Au2Sn3In (P-6m2)

Au2Sn3In was built from Au2Ag3In (P-6m2; itself made from Ag by substitution) by replacing Ag by Sn.

Method
Our DFT code relaxed the cell in r2SCAN, with our DFT code's soft PAW datasets, plane waves to 500 eV, Gaussian smearing of 0.1 eV. A copy was also relaxed with the hybrid HSE06 (our DFT code).

Computing times, on virtual CPUs of a shared Intel Xeon server
Method | k-points | One run
r2SCAN (our DFT code) | 15×15×3 | 2.2 min on 1 CPU
r2SCAN+SOC (our DFT code) | 15×15×3 | 2.6 min on 2 CPUs
HSE06 (our DFT code) | 12×12×3 | 75 s on 8 CPUs
One run is the wall time to compute the 6-atom cell from scratch, at fixed geometry with those k-points, plus any analysis of its bands, orbitals and charges, which differs between methods.

The cell's proportions changed by 30% as it relaxed. A machine-learned potential finds that this structure, once disturbed, distorts and gains at least 48 meV per atom. The plasma energy is the unscreened one, from the bands' slopes on the Fermi surface, which was sampled on a fine grid of its own, and not on the k-mesh. It is not the plasmon's energy, which is shifted by transitions between bands. Among metals that have been measured, Drude fits to optical data mostly come within 10% of such values for simple and noble metals. They are up to about 40% lower for transition metals and their compounds, and lower still for strongly correlated ones. The mean over directions is a root mean square. Spin-orbit coupling can matter with Au: in tests on metals with 5d elements, it lowered the plasma energy by 5% typically and 17% at most. The product ρλ of resistivity and mean free path follows from the Fermi surface alone, which was sampled on a fine grid of its own, and not on the k-mesh. It assumes one mean free path λ for all electrons, and gives neither ρ nor λ by itself. The smaller it is, the less resistivity a thin film's or wire's surfaces add. As a guide to real films it is rough: among metals that have been measured, fits to resistivity against thickness match it for some, and are larger for most, at times tenfold. The mean over directions is a harmonic one. Spin-orbit coupling can matter with Au: in tests on W and Pt, it raised ρλ by 10 to 25%. HSE06 tends to make a metal's bands too wide and its moments too large, so a GGA is often nearer to measurement.

Structure
The crystal is hexagonal (P-6m2). Its primitive cell in JSON:
{"lattice_angstrom": [[3.6631, 0.0, 0.0], [-1.8315, 3.1723, 0.0], [0.0, 0.0, 12.6498]], "species": ["Sn", "Sn", "Sn", "In", "Au", "Au"], "fractional": [[0.6667, 0.3333, 0.8022], [0.3333, 0.6667, 0.0], [0.6667, 0.3333, 0.1978], [0.6667, 0.3333, 0.5], [0.3333, 0.6667, 0.6523], [0.3333, 0.6667, 0.3477]]}

Properties
Property | Method and value
Formation energy (eV/atom) | r2SCAN gives 0.045, HSE06 gives 0.042
Volume per atom (Å³) | r2SCAN gives 24.50, HSE06 gives 24.18
Drude plasma energy (mean over directions), in eV | r2SCAN gives 7.89
Resistivity times mean free path, ρλ (mean over directions), in 10⁻¹⁶ Ω m² | r2SCAN gives 8.7

It has no band gap in r2SCAN. It has none in HSE06 either. Local-orbital LDA in the program SIESTA has no result, as it relaxes the crystal to another structure.

Stability
At 0 K, the machine-learned potential SevenNet-l3i5 finds almost no stiffness against one strain. In r2SCAN it is unstable against its elements.